Relaxed structures: KLaHfTiO6

Hydrostatic pressure was applied to KLaHfTiO6. The atoms and the lattice relaxed at each pressure.

KLaHfTiO6 (F-43m), at 3 GPa, relaxed in r2SCAN (VASP):
{"group": "F-43m", "cell": {"a": 7.957}, "sites": [["Hf", "4a", 0, 0, 0], ["K", "4c", 0.25, 0.25, 0.25], ["La", "4d", 0.25, 0.25, 0.75], ["O", "24f", 0, 0, 0.256], ["Ti", "4b", 0, 0, 0.5]]}

KLaHfTiO6 (F-43m), at 3 GPa, relaxed in PBEsol (VASP):
{"group": "F-43m", "cell": {"a": 7.926}, "sites": [["Hf", "4a", 0, 0, 0], ["K", "4c", 0.25, 0.25, 0.25], ["La", "4d", 0.25, 0.25, 0.75], ["O", "24f", 0, 0, 0.2563], ["Ti", "4b", 0, 0, 0.5]]}

KLaHfTiO6 (F-43m), at 9 GPa, relaxed in r2SCAN (VASP):
{"group": "F-43m", "cell": {"a": 7.883}, "sites": [["Hf", "4a", 0, 0, 0], ["K", "4c", 0.25, 0.25, 0.25], ["La", "4d", 0.25, 0.25, 0.75], ["O", "24f", 0, 0, 0.2562], ["Ti", "4b", 0, 0, 0.5]]}

KLaHfTiO6 (F-43m), at 9 GPa, relaxed in PBEsol (VASP):
{"group": "F-43m", "cell": {"a": 7.852}, "sites": [["Hf", "4a", 0, 0, 0], ["K", "4c", 0.25, 0.25, 0.25], ["La", "4d", 0.25, 0.25, 0.75], ["O", "24f", 0, 0, 0.2564], ["Ti", "4b", 0, 0, 0.5]]}

KLaHfTiO6 (F-43m), at 12 GPa, relaxed in r2SCAN (VASP):
{"group": "F-43m", "cell": {"a": 7.85}, "sites": [["Hf", "4a", 0, 0, 0], ["K", "4c", 0.25, 0.25, 0.25], ["La", "4d", 0.25, 0.25, 0.75], ["O", "24f", 0, 0, 0.2562], ["Ti", "4b", 0, 0, 0.5]]}

KLaHfTiO6 (F-43m), at 12 GPa, relaxed in PBEsol (VASP):
{"group": "F-43m", "cell": {"a": 7.818}, "sites": [["Hf", "4a", 0, 0, 0], ["K", "4c", 0.25, 0.25, 0.25], ["La", "4d", 0.25, 0.25, 0.75], ["O", "24f", 0, 0, 0.2565], ["Ti", "4b", 0, 0, 0.5]]}
